Crystal record: VRu2HfN4 (P3m1)

VRu2HfN4 was built from CrRu2MoN4 (P3m1; itself made from MoN by substitution) by replacing Cr by V, then replacing Mo by Hf.

The geometry is from r2SCAN (VASP, 520 eV cutoff) under symmetry constraints. Values from PBEsol (VASP) and the machine-learned potential PET-OMat-S follow a separate relaxation.

Computing times, on virtual CPUs of a shared Intel Xeon server
Method | k-points | One run
r2SCAN (VASP) | 15×15×3 | not given
PBEsol (VASP) | 15×15×3 | not given
PET-OMat-S | n/a | under 1 s on 1 CPU
PBEsol+DMFT (w2dynamics) | 18×18×4 | 23 min on 8 CPUs
One run is the wall time to compute the 8-atom cell from scratch, at fixed geometry with those k-points, plus any analysis of its bands, orbitals and charges, which differs between methods. DMFT's k-points and times are for primitive cells, which can have fewer atoms, and one run covers its bands and all the iterations of its loop.

A machine-learned potential finds that this structure, once disturbed, distorts and gains at least 104 meV per atom. The density of states is a broadened average over interpolated bands, and can be 20% or more from the value at the Fermi level itself.

The crystal is trigonal (P3m1). Its primitive cell in extended XYZ format, in Å:
8
Lattice="2.8941 0 0 -1.4471 2.5064 0 0 0 11.3148" pbc="T T T"
N 0 1.671 4.051
N 1.447 0.835 6.706
N 1.447 0.835 9.855
N 0 1.671 1.616
V 0 0 2.964
Hf 0 0 0.131
Ru 0 0 8.674
Ru 0 0 5.605

Property | Method and value
Formation energy (eV/atom) | r2SCAN gives −0.352, PBEsol gives −0.389, PET-OMat-S gives −0.286
Volume per atom (Å³) | r2SCAN gives 10.26, PBEsol gives 10.01, PET-OMat-S gives 10.46
Density of states at E_F (states/eV per atom) | r2SCAN gives 0.56, PBEsol gives 0.55

It has no band gap in r2SCAN, and the states at the Fermi level are mainly Ru d. Dynamical mean-field theory (PBEsol+DMFT in w2dynamics; U = 4.8 eV and J = 0.62 eV on Ru d; U = 5.8 eV and J = 0.64 eV on V d; a static U of 6 eV on N p) describes the paramagnet at 600 K. Such results depend on U and J, and some true Mott insulators stay metals. The paramagnet is a Fermi liquid. It has a mass enhancement of 1.2 and no large unscreened d moment.

At 0 K, PET-OMat-S finds it unstable, with imaginary vibration at the zone centre (down to 114i cm⁻¹).